Trigonal GaVGe2 from first principles

GaVGe2 was derived from InVGe2 (R3m; itself made from SiGe by substitution) by replacing In by Ga.

Method
The geometry is from PBEsol (Quantum ESPRESSO, 50 Ry cutoff) under symmetry constraints. Values from revPBE (VASP) follow a separate relaxation.

Computing times, on virtual CPUs of a shared server
Method | k-points | One run
PBEsol (Quantum ESPRESSO) | 13×13×13 | 2 min on 6 CPUs
revPBE (VASP) | 13×13×13 | not given
r2SCAN (VASP) | 13×13×13 | not given
One run is the wall time to compute the 4-atom cell from scratch, at fixed geometry with those k-points, plus any analysis of its bands, orbitals and charges, which differs between methods.

The cell's proportions changed by 46% as it relaxed. A machine-learned potential finds that this structure, once disturbed, distorts and gains at least 154 meV per atom. The density of states is a broadened average over interpolated bands, and can be 20% or more from the value at the Fermi level itself. The Fermi velocity is from interpolated bands, which at times puts it 10 to 20% too low.

Structure
data_GaVGe2
_symmetry_space_group_name_H-M 'R3m'
_symmetry_Int_Tables_number 160
_cell_length_a 2.809
_cell_length_b 2.809
_cell_length_c 28.48
_cell_angle_alpha 90
_cell_angle_beta 90
_cell_angle_gamma 120
loop_
_atom_site_label
_atom_site_fract_x
_atom_site_fract_y
_atom_site_fract_z
V1 0 0 0.5642
Ge1 0 0 0.391
Ge2 0 0 0.8236
Ga1 0 0 0.9711

Properties
Formation energy (eV/atom): PBEsol gives 0.140, revPBE gives 0.183
Volume per atom (Å³): PBEsol gives 16.22, revPBE gives 17.64
Density of states at E_F (states/eV per atom): PBEsol gives 0.72, revPBE gives 0.70
Mean Fermi velocity (10⁵ m/s): PBEsol gives 4.2, revPBE gives 4.3

It has no band gap in PBEsol, and the states at the Fermi level are mainly V d and Ge p. The machine-learned potential SevenNet-l3i5 has no result, as it relaxes the parent to another structure.

Stability
In PBEsol it is unstable against its elements.